Crystal record: Co5Pt6 (Immm)

This crystal was derived from Co5Al6 (Immm) by replacing Al by Pt.

How was it computed?
The geometry is from r2SCAN (our DFT code, 500 eV cutoff) under symmetry constraints. Values from the hybrid HSE06 (our DFT code) and PBEsol (our DFT code) follow a separate relaxation.

Computing times, on virtual CPUs of a shared AMD EPYC server
Method | k-points | One run
r2SCAN (our DFT code) | 8×8×8 | 4.5 min on 2 CPUs
PBEsol (our DFT code) | 8×8×8 | 87 s on 2 CPUs
TM (VASP) | 8×8×8 | not given
r2SCAN+rVV10 (our DFT code) | 8×8×8 | 98 s on 2 CPUs
HSEsol (our DFT code) | 8×8×8 | 2.9 min on 16 CPUs
HSE06 (our DFT code) | 8×8×8 | 3 min on 16 CPUs
One run is the wall time to compute the 11-atom cell from scratch, at fixed geometry with those k-points, plus any analysis of its bands, orbitals and charges, which differs between methods.

The cell's proportions changed by 31% as it relaxed. r2SCAN tends to overstate a metal's moments. HSE06 tends to make a metal's bands too wide and its moments too large, so a GGA is often nearer to measurement. Bulk Co5Pt6 was computed with parallel spins. At its relaxed geometry under PBEsol, the lower of two antiparallel starts ends about 25 meV per magnetic atom higher, and no other order was tried.

Where are the atoms?
The crystal is orthorhombic (Immm). Its primitive cell in POSCAR format:
Co5Pt6
1.0
-3.8011 0 0
0 0 -7.0484
1.9006 -5.7748 3.5242
Pt Co
6 5
Direct
0.5 0.717 0
0.5 0.283 0
0.8369 0.0986 0.6738
0.1631 0.9014 0.3262
0.8369 0.5752 0.6738
0.1631 0.4248 0.3262
0 0 0
0.6848 0.6848 0.3697
0.3152 0.3152 0.6303
0.342 0.842 0.684
0.658 0.158 0.316

What is known of its stability?
At 0 K, PBEsol finds no imaginary vibration at the zone centre.

What does the calculation predict?
Formation energy (eV/atom): r2SCAN gives −0.062, HSE06 gives −0.376, PBEsol gives 0.037
Spin moment per atom (μB): r2SCAN gives 1.16, HSE06 gives 1.23, PBEsol gives 1.04
Volume per atom (Å³): r2SCAN gives 14.07, HSE06 gives 14.67, PBEsol gives 13.61
Bulk modulus (GPa): r2SCAN gives 199, PBEsol gives 217

It has no band gap in r2SCAN, and the states at the Fermi level are mainly Co d and Pt d. It has none in HSEsol or HSE06 either.